Relaxed structures: VCr5

Films of VCr5 with (010) faces were cut to different thicknesses. Each has the bulk's composition, and bare surfaces. Indices refer to the conventional cell of the ordered crystal (Cmmm). On the cubic axes of the simpler crystal in which V and Cr aren't told apart, (010) is of the type {110}. The in-plane lattice was held at the bulk's, and all atoms relaxed.

VCr5 (Cmmm), relaxed in r2SCAN+rVV10:
{"group": "Cmmm", "cell": {"a": 4.023, "b": 12.064, "c": 2.844}, "sites": [["Cr", "2c", 0, 0.5, 0.5], ["Cr", "4i", 0, 0.3327, 0], ["Cr", "4j", 0, 0.1692, 0.5], ["V", "2a", 0, 0, 0]]}

The (010) surface of VCr5 (Cmmm), 6.0 Å film, relaxed in r2SCAN:
6
Lattice="2.8509 0 0 0 4.0321 0 0 0 17.0619" pbc="T T F"
Cr 1.425 2.016 6.522
Cr 0 0 6.593
Cr 1.425 0 8.531
V 0 2.016 8.531
Cr 0 0 10.469
Cr 1.425 2.016 10.54

The (010) surface of VCr5 (Cmmm), 6.0 Å film, relaxed in PBEsol:
6
Lattice="2.8359 0 0 0 4.0081 0 0 0 17.0619" pbc="T T F"
Cr 1.418 2.004 6.543
Cr 0 0 6.598
Cr 1.418 0 8.531
V 0 2.004 8.531
Cr 0 0 10.463
Cr 1.418 2.004 10.518

The (010) surface of VCr5 (Cmmm), 6.0 Å film, relaxed in r2SCAN+rVV10:
6
Lattice="2.8441 0 0 0 4.023 0 0 0 17.0619" pbc="T T F"
Cr 1.422 2.011 6.522
Cr 0 0 6.593
Cr 1.422 0 8.531
V 0 2.011 8.531
Cr 0 0 10.469
Cr 1.422 2.011 10.54

The (010) surface of VCr5 (Cmmm), 12.0 Å film, relaxed in r2SCAN+rVV10:
12
Lattice="2.8441 0 0 0 4.023 0 0 0 23.0746" pbc="T T F"
Cr 1.422 2.011 6.507
Cr 0 0 6.588
Cr 1.422 0 8.505
V 0 2.011 8.515
Cr 0 0 10.546
Cr 1.422 2.011 10.562
Cr 1.422 0 12.513
Cr 0 2.011 12.529
V 0 0 14.56
Cr 1.422 2.011 14.569
Cr 0 2.011 16.487
Cr 1.422 0 16.567

The (010) surface of VCr5 (Cmmm), 18.0 Å film, relaxed in r2SCAN:
18
Lattice="2.8509 0 0 0 4.0321 0 0 0 29.0873" pbc="T T F"
Cr 1.425 2.016 6.487
Cr 0 0 6.568
Cr 1.425 0 8.482
V 0 2.016 8.495
Cr 0 0 10.529
Cr 1.425 2.016 10.539
Cr 1.425 0 12.493
Cr 0 2.016 12.522
V 0 0 14.544
Cr 1.425 2.016 14.544
Cr 1.425 0 16.595
Cr 0 2.016 16.566
Cr 1.425 2.016 18.548
Cr 0 0 18.559
Cr 1.425 0 20.605
V 0 2.016 20.592
Cr 0 0 22.519
Cr 1.425 2.016 22.6

The (010) surface of VCr5 (Cmmm), 18.0 Å film, relaxed in PBEsol:
18
Lattice="2.8359 0 0 0 4.0081 0 0 0 29.0873" pbc="T T F"
Cr 1.418 2.004 6.542
Cr 0 0 6.609
Cr 1.418 0 8.517
V 0 2.004 8.53
Cr 0 0 10.551
Cr 1.418 2.004 10.558
Cr 1.418 0 12.509
Cr 0 2.004 12.532
V 0 0 14.544
Cr 1.418 2.004 14.544
Cr 1.418 0 16.578
Cr 0 2.004 16.555
Cr 0 0 18.536
Cr 1.418 2.004 18.53
Cr 1.418 0 20.571
V 0 2.004 20.557
Cr 0 0 22.478
Cr 1.418 2.004 22.545

The (010) surface of VCr5 (Cmmm), 18.0 Å film, relaxed in r2SCAN+rVV10:
18
Lattice="2.8441 0 0 0 4.023 0 0 0 29.0873" pbc="T T F"
Cr 1.422 2.011 6.5
Cr 0 0 6.581
Cr 1.422 0 8.496
V 0 2.011 8.509
Cr 0 0 10.538
Cr 1.422 2.011 10.548
Cr 1.422 0 12.498
Cr 0 2.011 12.526
V 0 0 14.544
Cr 1.422 2.011 14.544
Cr 1.422 0 16.589
Cr 0 2.011 16.561
Cr 0 0 18.55
Cr 1.422 2.011 18.539
Cr 1.422 0 20.591
V 0 2.011 20.578
Cr 0 0 22.506
Cr 1.422 2.011 22.587
